Crystal record: PbHfCSn (R3m)

PbHfCSn was built from GeSiCSn (R3m; itself made from SiGe by substitution) by replacing Ge by Pb, then replacing Si by Hf.

We optimised the atoms and lattice with plane-wave r2SCAN+rVV10 in VASP, keeping the symmetry. For comparison we relaxed it with rev-vdW-DF2 (VASP).

Computing times, on virtual CPUs of a shared Intel Xeon server
Method | k-points | One run
r2SCAN+rVV10 (VASP) | 12×12×12 | 3.3 min on 16 CPUs
rev-vdW-DF2 (VASP) | 12×12×12 | 2.7 min on 12 CPUs
LAK (VASP) | 12×12×12 | 20 min on 8 CPUs
One run is the wall time to compute the 8-atom cell from scratch, at fixed geometry with those k-points, plus any analysis of its bands, orbitals and charges, which differs between methods.

A machine-learned potential finds that this structure, once disturbed, distorts and gains at least 34 meV per atom. The formation energy's elemental references include diamond-cubic C. The density of states is a broadened average over interpolated bands, and can be 20% or more from the value at the Fermi level itself.

data_PbHfCSn
_symmetry_space_group_name_H-M 'R3m'
_symmetry_Int_Tables_number 160
_cell_length_a 3.472
_cell_length_b 3.472
_cell_length_c 53.145
_cell_angle_alpha 90
_cell_angle_beta 90
_cell_angle_gamma 120
loop_
_atom_site_label
_atom_site_fract_x
_atom_site_fract_y
_atom_site_fract_z
C1 0 0 0.5558
C2 0 0 0.0681
Hf1 0 0 0.5173
Hf2 0 0 0.7466
Pb1 0 0 0.2952
Pb2 0 0 0.803
Sn1 0 0 0.0261
Sn2 0 0 0.2378

In r2SCAN+rVV10 it is unstable against its elements.

Formation energy (eV/atom): r2SCAN+rVV10 gives 0.166, rev-vdW-DF2 gives 0.209
Volume per atom (Å³): r2SCAN+rVV10 gives 23.11, rev-vdW-DF2 gives 23.26
Density of states at E_F (states/eV per atom): r2SCAN+rVV10 gives 0.25, rev-vdW-DF2 gives 0.28

It has no band gap in r2SCAN+rVV10.